Crystal record: Cs2TaCl4I2 (I4/mmm)

This crystal was built from Cs2NbCl4I2 (I4/mmm) by replacing Nb by Ta.

How was it computed?
r2SCAN: meta-GGA DFT (our DFT code), gave the structure
HSE06: hybrid DFT (our DFT code), relaxed for itself
PBEsol: plane-wave DFT (VASP), relaxed for itself

Computing times, on virtual CPUs of a shared AMD EPYC server
Method | k-points | One run
r2SCAN (our DFT code) | 6×6×6 | 65 s on 1 CPU
PBEsol (VASP) | 6×6×6 | not given
OFR2 (VASP) | 6×6×6 | not given
r2SCAN+SOC (our DFT code) | 6×6×6 | 90 s on 2 CPUs
HISS+SOC (our DFT code) | 6×6×6 | 4.3 min on 16 CPUs
HSE06 (our DFT code) | 6×6×6 | 71 s on 8 CPUs
One run is the wall time to compute the 9-atom cell from scratch, at fixed geometry with those k-points, plus any analysis of its bands, orbitals and charges, which differs between methods.

The formation energy's elemental references include the I2 molecule. HSE06 tends to make a metal's bands too wide and its moments too large, so a GGA is often nearer to measurement. The density of states is a broadened average over interpolated bands, and can be 20% or more from the value at the Fermi level itself. A review of the runs doubts the density of states from HISS+SOC (our DFT code), as the average over energy may be far from the value at the Fermi level itself, and can even change the other way.

What does the calculation predict?
Property | r2SCAN | HSE06 | PBEsol
Formation energy (eV/atom) | −1.709 | −1.544 | −1.516
Volume per atom (Å³) | 35.86 | 37.43 | 33.84
Density of states at E_F (states/eV per atom) | 0.98 | 0.84 | 1.03

It has no band gap in r2SCAN, and the states at the Fermi level are mainly Ta d. It has none in HISS+SOC or HSE06 either. The hybrid HISS+SOC in our DFT code disagrees on the density of states at E_F, giving 0.55 states/eV per atom. LDA in our DFT code disagrees on the volume per atom, giving 30.91 Å³. The hybrid HSE06 in the program VASP has no result, as it failed a test of convergence.

What is known of its stability?
At 0 K, the machine-learned potential PET-MAD-S 1.6 finds no imaginary vibration in a supercell of 72 atoms.

Where are the atoms?
data_Cs2TaCl4I2
_symmetry_space_group_name_H-M 'I4/mmm'
_symmetry_Int_Tables_number 139
_cell_length_a 7.858
_cell_length_b 7.858
_cell_length_c 10.454
_cell_angle_alpha 90
_cell_angle_beta 90
_cell_angle_gamma 90
loop_
_atom_site_label
_atom_site_fract_x
_atom_site_fract_y
_atom_site_fract_z
Cl1 0.2165 0.2165 0
Ta1 0 0 0
I1 0 0 0.2684
Cs1 0 0.5 0.25